Relaxed structures: LuAu3Al7

In LuAu3Al7, every Lu atom was replaced by La or Gd. Each began in the structure of LuAu3Al7, and the atoms and the lattice relaxed within its symmetry.

LuAu3Al7 (R-3c), relaxed in PBE:
{"group": "R-3c", "cell": {"a": 8.07, "c": 21.063}, "sites": [["Al", "6a", 0, 0, 0.25], ["Al", "36f", 0.0104, 0.2066, 0.1368], ["Au", "18e", 0, 0.3252, 0.25], ["Lu", "6b", 0, 0, 0]]}

LaAu3Al7 (R-3c), relaxed in r2SCAN:
{"group": "R-3c", "cell": {"a": 8.154, "c": 21.21}, "sites": [["Al", "6a", 0, 0, 0.25], ["Al", "36f", 0.0098, 0.2031, 0.1372], ["Au", "18e", 0, 0.3207, 0.25], ["La", "6b", 0, 0, 0]]}

GdAu3Al7 (R-3c), spin-polarized, relaxed in PBE:
{"group": "R-3c", "cell": {"a": 8.121, "c": 21.151}, "sites": [["Al", "6a", 0, 0, 0.25], ["Al", "36f", 0.0107, 0.2062, 0.1366], ["Au", "18e", 0, 0.3226, 0.25], ["Gd", "6b", 0, 0, 0]]}

GdAu3Al7 (R-3c), spin-polarized, relaxed in r2SCAN:
{"group": "R-3c", "cell": {"a": 8.07, "c": 20.993}, "sites": [["Al", "6a", 0, 0, 0.25], ["Al", "36f", 0.0103, 0.205, 0.637], ["Au", "18e", 0, 0.3236, 0.75], ["Gd", "6b", 0, 0, 0]]}
